Relaxed structures: NbWS2Se2

In a sheet of NbWS2Se2, every Nb atom was replaced by Ti or V. Each began in the structure of NbWS2Se2, and the atoms and the in-plane lattice relaxed within its symmetry.

A sheet of NbWS2Se2, relaxed in PBE (Quantum ESPRESSO):
6
Lattice="5.7868 0 0 0 3.3449 0 0 0 16.308" pbc="T T F"
Se 4.723 1.672 6.498
S 1.874 0 6.585
W 3.704 0 8.154
Nb 0.972 1.672 8.154
S 1.874 0 9.722
Se 4.723 1.672 9.809

A sheet of TiWS2Se2, relaxed in PBE (Quantum ESPRESSO):
6
Lattice="5.8294 0 0 0 3.3085 0 0 0 16.2805" pbc="T T F"
Se 4.768 1.654 6.505
S 1.867 0 6.587
W 3.714 0 8.14
Ti 1.018 1.654 8.14
S 1.867 0 9.694
Se 4.768 1.654 9.775

A sheet of VWS2Se2, relaxed in PBE (Quantum ESPRESSO):
6
Lattice="5.6504 0 0 0 3.2595 0 0 0 16.2639" pbc="T T F"
Se 4.674 1.63 6.493
S 1.768 0 6.621
W 3.61 0 8.132
V 0.954 1.63 8.132
S 1.768 0 9.643
Se 4.674 1.63 9.771

A sheet of VWS2Se2, held on the lattice of NbWS2Se2, relaxed in PBE (Quantum ESPRESSO):
6
Lattice="5.7868 0 0 0 3.3449 0 0 0 16.308" pbc="T T F"
Se 4.781 1.672 6.545
S 1.816 0 6.663
W 3.691 0 8.154
V 0.985 1.672 8.154
S 1.816 0 9.645
Se 4.781 1.672 9.762
